Relaxed structures: Co3Ni

Films of Co3Ni with (11-20) faces were cut to different thicknesses. Each has the bulk's composition, and bare surfaces. Indices refer to the conventional cell of the ordered crystal (R-3m). On the cubic axes of the simpler crystal in which Co and Ni aren't told apart, (11-20) is of the type {110}. The in-plane lattice was held at the bulk's, and all atoms relaxed.

Co3Ni (R-3m), spin-polarized, relaxed in r2SCAN:
{"group": "R-3m", "cell": {"a": 2.465, "c": 24.332}, "sites": [["Co", "3a", 0, 0, 0], ["Co", "6c", 0, 0, 0.2502], ["Ni", "3b", 0, 0, 0.5]]}

The (11-20) surface of Co3Ni (R-3m), 3.7 Å film, spin-polarized, relaxed in r2SCAN:
12
Lattice="8.2378 0.0055 0 -0.7408 4.206 0 0 0 15.448" pbc="T T F"
Ni 4.119 0.003 6.586
Co 1.859 1.016 6.615
Co -0.37 2.103 6.623
Co 5.638 3.195 6.615
Co 0 0 7.724
Co 5.941 1.118 7.724
Ni 3.748 2.106 7.724
Co 1.556 3.094 7.724
Co 1.859 1.016 8.833
Co -0.37 2.103 8.825
Co 5.638 3.195 8.833
Ni 4.119 0.003 8.862

The (11-20) surface of Co3Ni (R-3m), 3.7 Å film, spin-polarized, relaxed in PBEsol:
12
Lattice="8.1497 0.0019 0 -0.7347 4.1713 0 0 0 15.448" pbc="T T F"
Ni 4.075 0.001 6.576
Co 1.839 1.032 6.602
Co -0.367 2.086 6.601
Co 5.576 3.141 6.602
Co 0 0 7.724
Co 5.92 1.077 7.724
Ni 3.708 2.087 7.724
Co 1.495 3.097 7.724
Co 1.839 1.032 8.846
Co -0.367 2.086 8.847
Co 5.576 3.141 8.846
Ni 4.075 0.001 8.872

The (11-20) surface of Co3Ni (R-3m), 4.9 Å film, spin-polarized, relaxed in r2SCAN:
16
Lattice="8.2378 0.0055 0 -0.7408 4.206 0 0 0 16.6721" pbc="T T F"
Ni 4.119 0.003 6.587
Co 1.877 1.059 6.632
Co -0.37 2.103 6.645
Co 5.62 3.153 6.632
Ni 3.748 2.106 7.633
Co 0 0 7.675
Co 6.002 1.054 7.659
Co 1.495 3.158 7.659
Ni 4.119 0.003 9.039
Co 1.866 1.055 9.013
Co -0.37 2.103 8.997
Co 5.631 3.157 9.013
Co 0 0 10.027
Co 5.991 1.05 10.04
Co 1.506 3.162 10.04
Ni 3.748 2.106 10.085

The (11-20) surface of Co3Ni (R-3m), 4.9 Å film, spin-polarized, relaxed in PBEsol:
16
Lattice="8.1497 0.0019 0 -0.7347 4.1713 0 0 0 16.6721" pbc="T T F"
Ni 4.075 0.001 6.586
Co 1.848 1.059 6.63
Co -0.367 2.086 6.634
Co 5.567 3.114 6.63
Co 0 0 7.674
Co 5.943 1.035 7.674
Ni 3.708 2.087 7.665
Co 1.472 3.138 7.674
Ni 4.075 0.001 9.007
Co 1.839 1.053 8.998
Co -0.367 2.086 8.998
Co 5.576 3.12 8.998
Co 0 0 10.038
Co 5.935 1.028 10.042
Co 1.48 3.145 10.042
Ni 3.708 2.087 10.086

The (11-20) surface of Co3Ni (R-3m), 6.1 Å film, spin-polarized, relaxed in r2SCAN:
20
Lattice="8.2378 0.0055 0 -0.7408 4.206 0 0 0 17.8961" pbc="T T F"
Ni 4.119 0.003 6.59
Co 1.864 1.055 6.611
Co -0.37 2.103 6.622
Co 5.633 3.157 6.611
Co 0 0 7.694
Co 5.989 1.063 7.671
Ni 3.748 2.106 7.669
Co 1.508 3.149 7.671
Ni 4.119 0.003 8.948
Co 1.857 1.071 8.948
Co -0.37 2.103 8.948
Co 5.64 3.14 8.948
Co 0 0 10.202
Co 5.989 1.063 10.225
Ni 3.748 2.106 10.227
Co 1.508 3.149 10.225
Ni 4.119 0.003 11.307
Co 1.864 1.055 11.285
Co -0.37 2.103 11.274
Co 5.633 3.157 11.285

The (11-20) surface of Co3Ni (R-3m), 6.1 Å film, spin-polarized, relaxed in PBEsol:
20
Lattice="8.1497 0.0019 0 -0.7347 4.1713 0 0 0 17.8961" pbc="T T F"
Ni 4.075 0.001 6.589
Co 1.844 1.044 6.614
Co -0.367 2.086 6.606
Co 5.571 3.129 6.614
Co 0 0 7.687
Co 5.939 1.057 7.68
Ni 3.708 2.087 7.671
Co 1.476 3.116 7.68
Ni 4.075 0.001 8.948
Co 1.839 1.053 8.948
Co -0.367 2.086 8.948
Co 5.576 3.12 8.948
Co 0 0 10.209
Co 5.939 1.057 10.216
Ni 3.708 2.087 10.225
Co 1.476 3.116 10.216
Ni 4.075 0.001 11.307
Co 1.844 1.044 11.282
Co -0.367 2.086 11.29
Co 5.571 3.129 11.282

The (11-20) surface of Co3Ni (R-3m), 7.3 Å film, spin-polarized, relaxed in r2SCAN:
24
Lattice="8.2378 0.0055 0 -0.7408 4.206 0 0 0 19.1201" pbc="T T F"
Ni 4.119 0.003 6.586
Co 1.868 1.062 6.622
Co -0.37 2.103 6.636
Co 5.629 3.149 6.622
Co 0 0 7.673
Co 5.992 1.062 7.657
Ni 3.748 2.106 7.686
Co 1.505 3.149 7.657
Ni 4.119 0.003 8.934
Co 1.857 1.068 8.957
Co -0.37 2.103 8.967
Co 5.64 3.143 8.957
Co 0 0 10.153
Co 6.011 1.04 10.163
Ni 3.748 2.106 10.186
Co 1.486 3.171 10.163
Ni 4.119 0.003 11.434
Co -0.37 2.103 11.447
Co 1.876 1.046 11.463
Co 5.621 3.165 11.463
Co 0 0 12.484
Co 6 1.046 12.499
Ni 3.748 2.106 12.534
Co 1.497 3.165 12.499

The (11-20) surface of Co3Ni (R-3m), 7.3 Å film, spin-polarized, relaxed in PBEsol:
24
Lattice="8.1497 0.0019 0 -0.7347 4.1713 0 0 0 19.1201" pbc="T T F"
Ni 4.075 0.001 6.587
Co 1.846 1.05 6.627
Co -0.367 2.086 6.617
Co 5.569 3.123 6.627
Co 0 0 7.675
Co 5.936 1.053 7.664
Ni 3.708 2.087 7.693
Co 1.479 3.12 7.664
Ni 4.075 0.001 8.952
Co 1.835 1.047 8.962
Co -0.367 2.086 8.952
Co 5.58 3.126 8.962
Co 0 0 10.168
Co 5.947 1.041 10.158
Ni 3.708 2.087 10.168
Co 1.468 3.133 10.158
Ni 4.075 0.001 11.427
Co -0.367 2.086 11.445
Co 1.846 1.035 11.456
Co 5.569 3.139 11.456
Co 0 0 12.503
Co 5.936 1.038 12.493
Ni 3.708 2.087 12.533
Co 1.479 3.135 12.493
